Crystal record: CaInAlCl2F4 (C2)

This crystal was built from CaInAlF6 (P312) by replacing 33.3% of the F by Cl in an ordered pattern.

How was it computed?
The geometry is from r2SCAN (our DFT code, 500 eV cutoff) under symmetry constraints. Values from the hybrid HSE06 (VASP) and PBEsol (our DFT code) follow a separate relaxation.

Computing times, on virtual CPUs of a shared AMD EPYC server
Method | k-points | One run
r2SCAN (our DFT code) | 6×6×5 | 81 s on 1 CPU
PBEsol (our DFT code) | 6×6×5 | 54 s on 1 CPU
HSE06 (VASP) | 3×3×3 | not given
One run is the wall time to compute the 9-atom cell from scratch, at fixed geometry with those k-points, plus any analysis of its bands, orbitals and charges, which differs between methods. Semilocal runs correct the energies, forces and stresses of HSE06 (VASP) for a coarse k-mesh, and a single run's time leaves them out.

The HSE06 k-mesh is coarse, which can put its gap about 0.05 eV off.

What does the calculation predict?
Property | r2SCAN | HSE06 | PBEsol
Band gap (eV) | 3.96 | 4.72 | 3.68
Formation energy (eV/atom) | −2.973 | −2.854 | −2.735
Volume per atom (Å³) | 20.50 | 21.36 | 20.17
Mean static permittivity | 13.3 | n/a | 12.0
Bulk modulus (GPa) | n/a | n/a | 23
Harmonic-mean electron mass (m_e) | 1.522 | 1.464 | n/a

In r2SCAN the gap is indirect; the valence edge is mainly In s and Cl p; the conduction edge is mainly In p.

What is known of its stability?
At 0 K, r2SCAN finds no imaginary vibration at the zone centre. Its r2SCAN energy of mixing from CaInAlF6 and CaInAlCl6 in the P312 structure is −29 meV/atom.

Where are the atoms?
The crystal is monoclinic (C2). Its primitive cell in extended XYZ format, in Å:
9
Lattice="5.7665 0.1471 0.133 -2.7559 5.0675 0.133 0.1364 0.2362 6.2397" pbc="T T T"
Cl 2.136 0.718 4.555
Cl 3.593 3.242 1.951
F 4.58 2.171 5.536
F 2.437 3.549 5.573
F 3.557 0.399 0.97
F 1.292 1.566 0.933
Al 2.867 1.821 0.133
Ca 5.64 0.22 0.133
In 0.708 3.225 3.253